Relaxed structures: Cs2PtC2

One point defect at a time was put into Cs2PtC2: C vacancy; Cs vacancy. The perfect cell has 30 atoms. Its lattice was held, and the atoms relaxed.

Cs2PtC2 (P-3m1), relaxed in r2SCAN (VASP):
{"group": "P-3m1", "cell": {"a": 5.704, "c": 5.213}, "sites": [["C", "2c", 0, 0, 0.3787], ["Cs", "2d", "1/3", "2/3", 0.2753], ["Pt", "1a", 0, 0, 0]]}

A neutral C vacancy in Cs2PtC2 (P-3m1), 30-atom cell, spin-polarized, relaxed in r2SCAN (VASP):
{"group": "P31m", "cell": {"a": 9.879, "c": 10.426}, "sites": [["C", "1a", 0, 0, 0.2095], ["C", "1a", 0, 0, 0.6937], ["C", "1a", 0, 0, 0.8165], ["C", "2b", "1/3", "2/3", 0.1843], ["C", "2b", "1/3", "2/3", 0.3056], ["C", "2b", "1/3", "2/3", 0.6842], ["C", "2b", "1/3", "2/3", 0.8055], ["Cs", "3c", 0, 0.3233, 0.3579], ["Cs", "3c", 0, 0.3304, 0.8665], ["Cs", "3c", 0, 0.6612, 0.138], ["Cs", "3c", 0, 0.6617, 0.6383], ["Pt", "1a", 0, 0, 0.0219], ["Pt", "1a", 0, 0, 0.5062], ["Pt", "2b", "1/3", "2/3", 0.4948], ["Pt", "2b", "1/3", "2/3", 0.995]]}

A neutral C vacancy in Cs2PtC2 (P-3m1), 30-atom cell, spin-polarized, relaxed in PBEsol (VASP):
{"group": "P31m", "cell": {"a": 9.694, "c": 10.398}, "sites": [["C", "1a", 0, 0, 0.2074], ["C", "1a", 0, 0, 0.6936], ["C", "1a", 0, 0, 0.8176], ["C", "2b", "1/3", "2/3", 0.1844], ["C", "2b", "1/3", "2/3", 0.3066], ["C", "2b", "1/3", "2/3", 0.6842], ["C", "2b", "1/3", "2/3", 0.8065], ["Cs", "3c", 0, 0.3384, 0.6353], ["Cs", "3c", 0, 0.3394, 0.1359], ["Cs", "3c", 0, 0.6686, 0.8682], ["Cs", "3c", 0, 0.6776, 0.3602], ["Pt", "1a", 0, 0, 0.0208], ["Pt", "1a", 0, 0, 0.5062], ["Pt", "2b", "1/3", "2/3", 0.4952], ["Pt", "2b", "1/3", "2/3", 0.9955]]}

A neutral Cs vacancy in Cs2PtC2 (P-3m1), 30-atom cell, spin-polarized, relaxed in r2SCAN (VASP):
{"group": "P31m", "cell": {"a": 9.879, "c": 10.426}, "sites": [["C", "3c", 0, 0.6492, 0.1868], ["C", "3c", 0, 0.652, 0.3084], ["C", "3c", 0, 0.6596, 0.6869], ["C", "3c", 0, 0.6628, 0.8086], ["Cs", "1a", 0, 0, 0.8686], ["Cs", "2b", "1/3", "2/3", 0.3571], ["Cs", "2b", "1/3", "2/3", 0.862], ["Cs", "3c", 0, 0.3047, 0.1666], ["Cs", "3c", 0, 0.3203, 0.6233], ["Pt", "3c", 0, 0.655, 0.4973], ["Pt", "3c", 0, 0.657, 0.9981]]}

A neutral Cs vacancy in Cs2PtC2 (P-3m1), 30-atom cell, spin-polarized, relaxed in PBEsol (VASP):
{"group": "P31m", "cell": {"a": 9.694, "c": 10.398}, "sites": [["C", "3c", 0, 0.3374, 0.8098], ["C", "3c", 0, 0.3422, 0.6872], ["C", "3c", 0, 0.348, 0.3097], ["C", "3c", 0, 0.3494, 0.1871], ["Cs", "1a", 0, 0, 0.872], ["Cs", "2b", "1/3", "2/3", 0.3613], ["Cs", "2b", "1/3", "2/3", 0.8641], ["Cs", "3c", 0, 0.6822, 0.6191], ["Cs", "3c", 0, 0.6914, 0.1607], ["Pt", "3c", 0, 0.3416, 0.9988], ["Pt", "3c", 0, 0.347, 0.4982]]}
